Relaxed structures: In4Se3S

Sheets with different numbers of (100) layers were taken from layered In4Se3S, stacked as in the bulk. Indices refer to the conventional cell of the ordered crystal (C2/m). On the hexagonal axes of the simpler crystal in which S and Se aren't told apart, (100) is of the type {0001}. Each sheet stands free in vacuum, and its atoms and in-plane lattice relaxed.

A sheet of In4Se3S (C2/m), 1 layer, relaxed in PBE+D3(BJ) (VASP):
8
Lattice="6.9014 0 0 0 3.9891 0 0 0 18.3976" pbc="T T F"
Se 4.604 0 6.499
Se 1.155 1.995 6.497
In 2.302 0 7.819
In 5.755 1.995 7.817
In 2.289 0 10.616
In 5.773 1.995 10.612
S 1.155 1.995 11.745
Se 4.607 0 11.932
